Tetragonal Sc4Au6CuPd from first principles

Sc4Au6CuPd was derived from Sc2Au3Ag (P4mm) by replacing 50% of the Ag by Cu in an ordered pattern, then replacing Ag by Pd.

Method
Our DFT code relaxed the cell in r2SCAN, with our DFT code's soft PAW datasets, plane waves to 500 eV, Gaussian smearing of 0.1 eV. A copy was also relaxed with the hybrid HSE06 (our DFT code), PBEsol (our DFT code) and the machine-learned potential SevenNet-0.

Computing times, on virtual CPUs of a shared AMD EPYC server
Method | k-points | One run
r2SCAN (our DFT code) | 7×7×7 | 2.5 min on 1 CPU
PBEsol (our DFT code) | 7×7×7 | 85 s on 1 CPU
SCAN (VASP) | 7×7×7 | not given
HSE06 (our DFT code) | 7×7×7 | 95 s on 16 CPUs
HSEsol (our DFT code) | 7×7×7 | 92 s on 16 CPUs
SevenNet-0 | n/a | under 1 s on 1 CPU
One run is the wall time to compute the 12-atom cell from scratch, at fixed geometry with those k-points, plus any analysis of its bands, orbitals and charges, which differs between methods.

HSE06 tends to make a metal's bands too wide and its moments too large, so a GGA is often nearer to measurement. The density of states is a broadened average over interpolated bands, and can be 20% or more from the value at the Fermi level itself.

Structure
The crystal is tetragonal, I4mm (No. 107), with a = 4.946 Å, c = 17.390 Å. Its sites are Sc 2a (0, 0, 0.9967), 2a (0, 0, 0.4974), 4b (0, 1/2, 0.2513); Cu 2a (0, 0, 0.3349); Pd 2a (0, 0, 0.8295); Au 2a (0, 0, 0.1745), 2a (0, 0, 0.6683), 4b (0, 1/2, 0.0796), 4b (0, 1/2, 0.4132).

Stability
At 0 K, r2SCAN finds no imaginary vibration at the zone centre.

Properties
Property | r2SCAN | HSE06 | PBEsol | SevenNet-0
Formation energy (eV/atom) | −0.823 | −0.835 | −0.790 | −0.775
Volume per atom (Å³) | 17.73 | 17.81 | 17.27 | 18.20
Bulk modulus (GPa) | n/a | n/a | 137 | 116
Density of states within 0.4 eV of E_F (states/eV per atom) | 0.37 | 0.32 | 0.39 | n/a
Shear modulus (GPa) | n/a | n/a | 53 | 25
Debye temperature from elasticity (K) | n/a | n/a | 269 | 186
Highest phonon at Γ (cm⁻¹) | 248 | n/a | 253 | 193

It has no band gap in r2SCAN. It has none in HSE06 or HSEsol either.